Monoclinic TiVRh from first principles

TiVRh was derived from V2Rh (C2/m) by making a 1 + 1 superlattice of V and Ti (010) planes.

r2SCAN: meta-GGA DFT (our DFT code), gave the structure
HSE06: hybrid DFT (our DFT code), relaxed for itself
PBEsol: plane-wave DFT (our DFT code), relaxed for itself

Computing times, on virtual CPUs of a shared AMD EPYC server
Method | k-points | One run
r2SCAN (our DFT code) | 10×6×4 | 2.3 min on 1 CPU
r2SCAN (GPAW) | 10×6×4 | not given
PBEsol (our DFT code) | 10×6×4 | 94 s on 1 CPU
r2SCAN+SOC (our DFT code) | 10×6×4 | 1.9 min on 6 CPUs
TM (VASP) | 10×6×4 | not given
HSE06 (our DFT code) | 10×6×4 | 78 s on 8 CPUs
HISS (our DFT code) | 10×6×4 | 92 s on 8 CPUs
One run is the wall time to compute the 12-atom cell from scratch, at fixed geometry with those k-points, plus any analysis of its bands, orbitals and charges, which differs between methods.

HSE06 tends to make a metal's bands too wide and its moments too large, so a GGA is often nearer to measurement. The density of states is a broadened average over interpolated bands, and can be 20% or more from the value at the Fermi level itself.

The crystal is monoclinic (P2/m). Its primitive cell in JSON:
{"lattice_angstrom": [[0.0, 0.0, 3.0478], [6.1046, -0.0329, 0.0], [-3.0505, 9.2583, 0.0]], "species": ["Ti", "Ti", "Ti", "Ti", "V", "V", "V", "V", "Rh", "Rh", "Rh", "Rh"], "fractional": [[0.0, 0.0, 0.0], [0.0, 0.5, 0.0], [0.0, 0.1797, 0.3301], [0.0, 0.8203, 0.6699], [0.5, 0.0, 0.5], [0.5, 0.5, 0.5], [0.5, 0.1711, 0.823], [0.5, 0.8289, 0.177], [0.0, 0.6957, 0.3502], [0.5, 0.6775, 0.8439], [0.0, 0.3043, 0.6498], [0.5, 0.3225, 0.1561]]}

At 0 K, PBEsol finds no imaginary vibration at the zone centre.

Property | r2SCAN | HSE06 | PBEsol
Formation energy (eV/atom) | −0.399 | −0.463 | −0.371
Volume per atom (Å³) | 14.33 | 14.21 | 14.00
Bulk modulus (GPa) | n/a | n/a | 194
Density of states within 0.4 eV of E_F (states/eV per atom) | 1.01 | 0.69 | 1.07
Shear modulus (GPa) | n/a | n/a | 67

It has no band gap in r2SCAN, and the states at the Fermi level are mainly V d and Ti d. It has none in HSE06 or HISS either.